Y3AuZn2 (P4/mmm)

Y3AuZn2 was modelled from Y3AgZn2 (P4/mmm) by replacing Ag by Au.

Method
The geometry is from r2SCAN (500 eV cutoff) under symmetry constraints. Values from the hybrid HSE06 follow a separate relaxation.

Computing times, on virtual CPUs of a shared AMD EPYC server
Method | k-points | One run
r2SCAN | 11×11×4 | 53 s on 1 CPU
r2SCAN+SOC | 11×11×4 | 50 s on 2 CPUs
HSE06 | 9×9×3 | 41 s on 4 CPUs
HISS | 9×9×3 | 39 s on 4 CPUs
One run is the wall time to compute the 6-atom cell from scratch, at fixed geometry with those k-points, plus any analysis of its bands, orbitals and charges, which differs between methods.

The plasma energy is the unscreened one, from the bands' slopes on the Fermi surface, which was sampled on a fine grid of its own, and not on the k-mesh. It is not the plasmon's energy, which is shifted by transitions between bands. Among metals that have been measured, Drude fits to optical data mostly come within 10% of such values for simple and noble metals. They are up to about 40% lower for transition metals and their compounds, and lower still for strongly correlated ones. The mean over directions is a root mean square. Spin-orbit coupling can matter with Au: in tests on metals with 5d elements, it lowered the plasma energy by 5% typically and 17% at most. The resistivity is only the part that phonons cause in a perfect, ordered crystal, by the Boltzmann equation with harmonic phonons and no thermal expansion. In tests, half of 74 compounds measured 1.1 to 2 times r2SCAN's value, or 1.2 to 2.1 times PBEsol's, in part from their defects. A quarter measured more, carbides often several times as much, and a few about a third less than was computed. Spin-orbit coupling is left out, and can matter with Au: in tests with Ta, W, Re, Ir and Pt, leaving it out put the resistivity 4 to 36% low. With a mean free path under about 3 nm a real metal's resistivity begins to saturate. That is left out, and may be why PBEsol puts titanium's and vanadium's about 25% high. Vanadium's is 60% high in r2SCAN, which makes its coupling too strong. The mean over directions is the inverse of the mean conductivity, and is near a polycrystal's value. HSE06 tends to make a metal's bands too wide and its moments too large, so a GGA is often nearer to measurement.

Properties
Property | r2SCAN | HSE06
Formation energy (eV/atom) | −0.588 | −0.571
Volume per atom (Å³) | 22.74 | 23.06
Resistivity from phonons at 300 K (mean over directions), in μΩ cm | 45.2 | n/a
Drude plasma energy (mean over directions), in eV | 3.80 | n/a

It has no band gap in r2SCAN. It has none in HSE06 or HISS either. PBEsol in a DFT program disagrees on the resistivity from phonons at 300 K (mean over directions), giving 60.9 μΩ cm.

Stability
At 0 K, r2SCAN finds no imaginary vibration in a supercell of 192 atoms.

Structure
The crystal is tetragonal (P4/mmm). Its primitive cell in extended XYZ format, in Å:
6
Lattice="3.5751 0 0 0 3.5751 0 0 0 10.6757" pbc="T T T"
Zn 1.788 1.788 1.723
Zn 1.788 1.788 8.952
Y 0 0 0
Y 0 0 3.552
Y 0 0 7.123
Au 1.788 1.788 5.338